Computed properties of Mg2SnGeO4 (Cm)

The starting structure is that of SnO (Cmc2_1), with 1/2 of the Sn replaced by Mg and 1/4 of the Sn replaced by Ge in one ordered arrangement.

Structure relaxed by rev-vdW-DF2 in the program VASP. Also run on that structure: the hybrid PBE0@PBE (GPAW).

Computing times, on virtual CPUs of a shared server
Method | k-points | One run
rev-vdW-DF2 (VASP) | 9×9×3 | not given
PBE0@PBE (GPAW) | 5×5×2 | 7.8 min on 2 CPUs
One run is the wall time to compute the 8-atom cell from scratch, at fixed geometry with those k-points, plus any analysis of its bands, orbitals and charges, which differs between methods.

A machine-learned potential finds that this structure, once disturbed, distorts and gains at least 13 meV per atom. The PBE0@PBE k-mesh misses a band edge, which was reached by a step of 0.19 eV along the rev-vdW-DF2 bands. A review of the runs doubts the harmonic-mean electron mass from rev-vdW-DF2 (VASP), as the result may have an error that comes from the set-up or the analysis.

Property | Method and value
Band gap (eV) | rev-vdW-DF2 gives 1.75, PBE0@PBE gives 3.56
Formation energy (eV/atom) | rev-vdW-DF2 gives −1.900
Volume per atom (Å³) | rev-vdW-DF2 gives 13.01
Harmonic-mean electron mass (m_e) | rev-vdW-DF2 gives 1.734
Harmonic-mean hole mass (m_e) | rev-vdW-DF2 gives 0.67

In rev-vdW-DF2 the gap is indirect; the valence edge is mainly O p; the conduction edge is mainly Sn p and O p.

Monoclinic, Cm (No. 8), with a = 4.385 Å, b = 4.312 Å, c = 11.005 Å, β = 91.0°
O 2a (0.385, 0, 0.9376), 2a (0.911, 0, 0.4888), 2a (0.890, 0, 0.8088), 2a (0.404, 0, 0.2950)
Mg 2a (0.413, 0, 0.4861), 2a (0.905, 0, 0.3011)
Ge 2a (0.306, 0, 0.7556)
Sn 2a (0.870, 0, 0.0101)

Mg has 5 O at 2.07 to 2.20 Å; Sn has 5 O at 2.22 to 2.41 Å; Ge has 4 O at 1.93 to 2.26 Å.